Relaxed structures: InAlO3

The amount of Sn in InAlO3 was varied, by putting it in place of one In atom in cells of 40 and 20 atoms. In each cell the atoms and the lattice relaxed.

Sn substituting for In in InAlO3 (R32), 12.5% Sn, relaxed in r2SCAN (VASP):
{"group": "R3", "cell": {"a": 10.407, "c": 13.62}, "sites": [["Al", "3a", 0, 0, 0.1029], ["Al", "3a", 0, 0, 0.8978], ["Al", "9b", 0.0018, 0.5023, 0.8971], ["Al", "9b", 0.1667, 0.3336, 0.4372], ["In", "3a", 0, 0, 0.3824], ["In", "9b", 0.0001, 0.4998, 0.3929], ["In", "9b", 0.0024, 0.4998, 0.6085], ["O", "9b", 0.0001, 0.367, 0.0013], ["O", "9b", 0.0015, 0.67, 0.5001], ["O", "9b", 0.004, 0.1667, 0.1679], ["O", "9b", 0.032, 0.8285, 0.3339], ["O", "9b", 0.1349, 0.1339, 0.0007], ["O", "9b", 0.167, 0.0009, 0.5007], ["O", "9b", 0.1674, 0.0043, 0.8339], ["O", "9b", 0.1711, 0.696, 0.331], ["Sn", "3a", 0, 0, 0.6012]]}

Sn substituting for In in InAlO3 (R32), 12.5% Sn, relaxed in PBEsol (VASP):
{"group": "R3", "cell": {"a": 10.418, "c": 13.633}, "sites": [["Al", "3a", 0, 0, 0.1033], ["Al", "3a", 0, 0, 0.8974], ["Al", "9b", 0.0018, 0.5023, 0.8967], ["Al", "9b", 0.1668, 0.3336, 0.4375], ["In", "3a", 0, 0, 0.3822], ["In", "9b", 0.0001, 0.4997, 0.3929], ["In", "9b", 0.0025, 0.4999, 0.6085], ["O", "9b", 0.0001, 0.367, 0.0013], ["O", "9b", 0.0012, 0.6652, 0.1667], ["O", "9b", 0.0033, 0.1667, 0.1679], ["O", "9b", 0.032, 0.8285, 0.3339], ["O", "9b", 0.1349, 0.1338, 0.0007], ["O", "9b", 0.1662, 0.0009, 0.5008], ["O", "9b", 0.1673, 0.0036, 0.8338], ["O", "9b", 0.171, 0.6961, 0.3311], ["Sn", "3a", 0, 0, 0.6013]]}

Sn substituting for In in InAlO3 (R32), 25% Sn, spin-polarized, relaxed in r2SCAN (VASP):
20
Lattice="0 -4.5204 2.6098 0 0 5.2197 -9.0928 1.5068 -2.6098" pbc="T T T"
Sn -8.318 0 0
In -5.354 0 0
Al -1.434 0 0
O -4.538 -1.497 1.203
O -6.799 -2.97 1.705
O -2.278 -0.025 1.725
O -2.278 -3.014 1.769
O -6.799 0.009 1.795
Al -5.926 -1.507 2.61
Al -3.146 -1.507 2.61
O -0.001 -3.315 3.32
O -4.538 -2.73 3.305
O -4.538 -0.293 3.322
O -6.799 -1.559 4.33
O -2.278 -1.481 4.335
Al -7.665 -3.014 5.22
In -3.768 -3.014 5.22
In -0.829 -3.014 5.22
O -0.001 -1.218 5.909
O -0.001 -4.508 6.43

Sn substituting for In in InAlO3 (R32), 25% Sn, spin-polarized, relaxed in PBEsol (VASP):
20
Lattice="0 -4.5268 2.6136 0 0 5.2271 -9.0963 1.5089 -2.6136" pbc="T T T"
Sn -8.302 0 0
In -5.329 0 0
Al -1.441 0 0
O -9.095 -1.804 0.705
O -4.546 -1.507 1.208
O -6.812 -2.991 1.72
O -2.28 -0.021 1.728
O -2.28 -3.02 1.768
O -6.812 0.006 1.777
Al -5.938 -1.509 2.614
Al -3.141 -1.509 2.614
O -4.546 -2.727 3.314
O -4.546 -0.293 3.318
O -9.095 0.292 3.313
O -9.095 -3.015 3.824
O -6.812 -1.542 4.344
O -2.28 -1.486 4.345
Al -7.669 -3.018 5.227
In -3.765 -3.018 5.227
In -0.824 -3.018 5.227
